Relaxed structures: BaSrHf2O6

Shear strain was applied to BaSrHf2O6 between [0001] and [11-20]. The strain is the decrease of the right angle between them, in hundredths of a radian. Only the atoms relaxed in the strained cells.

BaSrHf2O6 (R3), relaxed in r2SCAN:
{"group": "R3", "cell": {"a": 5.685, "c": 16.533}, "sites": [["Ba", "3a", 0, 0, 0.8745], ["Hf", "3a", 0, 0, 0.344], ["Hf", "3a", 0, 0, 0.6571], ["O", "9b", 0.0131, 0.5762, 0.926], ["O", "9b", 0.0605, 0.3456, 0.4035], ["Sr", "3a", 0, 0, 0.1359]]}

BaSrHf2O6 (R3), relaxed in PBEsol:
{"group": "R3", "cell": {"a": 5.662, "c": 16.368}, "sites": [["Ba", "3a", 0, 0, 0.8745], ["Hf", "3a", 0, 0, 0.3443], ["Hf", "3a", 0, 0, 0.6569], ["O", "9b", 0.0139, 0.5774, 0.9253], ["O", "9b", 0.0615, 0.3466, 0.4042], ["Sr", "3a", 0, 0, 0.1357]]}

BaSrHf2O6 (R3), +0.75% shear strain between [0001] and [11-20], relaxed in r2SCAN:
10
Lattice="-5.4994 2.8223 1.6413 -5.5101 -0.0205 -3.2826 -5.5208 -2.8634 1.6413" pbc="T T T"
O -9.795 -0.433 -1.706
O -6.663 1.134 -1.407
O -6.674 -1.813 -0.295
Ba -14.457 -0.057 0
Hf -10.862 -0.039 0
Hf -5.687 -0.021 0
Sr -2.247 -0.006 0
O -9.791 1.634 0.509
O -9.804 -1.32 1.198
O -6.671 0.614 1.702

BaSrHf2O6 (R3), +0.75% shear strain between [0001] and [11-20], relaxed in PBEsol:
10
Lattice="-5.4456 2.8106 1.6345 -5.4562 -0.0205 -3.269 -5.4668 -2.8515 1.6345" pbc="T T T"
O -9.688 -0.436 -1.703
O -6.611 1.135 -1.401
O -6.622 -1.808 -0.299
Ba -14.315 -0.056 0
Hf -10.752 -0.039 0
Hf -5.636 -0.021 0
Sr -2.22 -0.006 0
O -9.684 1.633 0.504
O -9.697 -1.315 1.199
O -6.619 0.608 1.7

BaSrHf2O6 (R3), +1.5% shear strain between [0001] and [11-20], relaxed in r2SCAN:
10
Lattice="-5.4886 2.8017 1.6413 -5.5101 -0.0411 -3.2826 -5.5315 -2.8839 1.6413" pbc="T T T"
O -9.794 -0.471 -1.706
O -6.657 1.113 -1.41
O -6.68 -1.833 -0.293
Ba -14.457 -0.114 -0.001
Hf -10.862 -0.078 0
Hf -5.687 -0.043 -0.001
Sr -2.247 -0.013 0
O -9.786 1.593 0.507
O -9.811 -1.361 1.2
O -6.672 0.589 1.703

BaSrHf2O6 (R3), +1.5% shear strain between [0001] and [11-20], relaxed in PBEsol:
10
Lattice="-5.435 2.7901 1.6345 -5.4562 -0.0409 -3.269 -5.4774 -2.872 1.6345" pbc="T T T"
O -9.686 -0.473 -1.703
O -6.604 1.114 -1.404
O -6.627 -1.827 -0.297
Ba -14.315 -0.113 0
Hf -10.752 -0.078 0
Hf -5.636 -0.043 -0.001
Sr -2.22 -0.013 0
O -9.678 1.592 0.502
O -9.704 -1.356 1.201
O -6.62 0.582 1.7

BaSrHf2O6 (R3), +2.25% shear strain between [0001] and [11-20], relaxed in r2SCAN:
10
Lattice="-5.4779 2.7812 1.6413 -5.5101 -0.0616 -3.2826 -5.5422 -2.9045 1.6413" pbc="T T T"
O -9.792 -0.508 -1.707
O -6.65 1.092 -1.413
O -6.684 -1.853 -0.29
Ba -14.458 -0.17 -0.001
Hf -10.862 -0.117 0.001
Hf -5.687 -0.064 -0.001
Sr -2.246 -0.019 0.001
O -9.78 1.552 0.505
O -9.818 -1.401 1.202
O -6.673 0.564 1.704

BaSrHf2O6 (R3), +2.25% shear strain between [0001] and [11-20], relaxed in PBEsol:
10
Lattice="-5.4244 2.7697 1.6345 -5.4562 -0.0614 -3.269 -5.4881 -2.8925 1.6345" pbc="T T T"
O -9.685 -0.51 -1.703
O -6.597 1.093 -1.407
O -6.632 -1.847 -0.294
Ba -14.315 -0.169 -0.001
Hf -10.752 -0.117 0.001
Hf -5.636 -0.064 -0.001
Sr -2.219 -0.019 0.001
O -9.673 1.551 0.5
O -9.711 -1.396 1.204
O -6.621 0.557 1.701
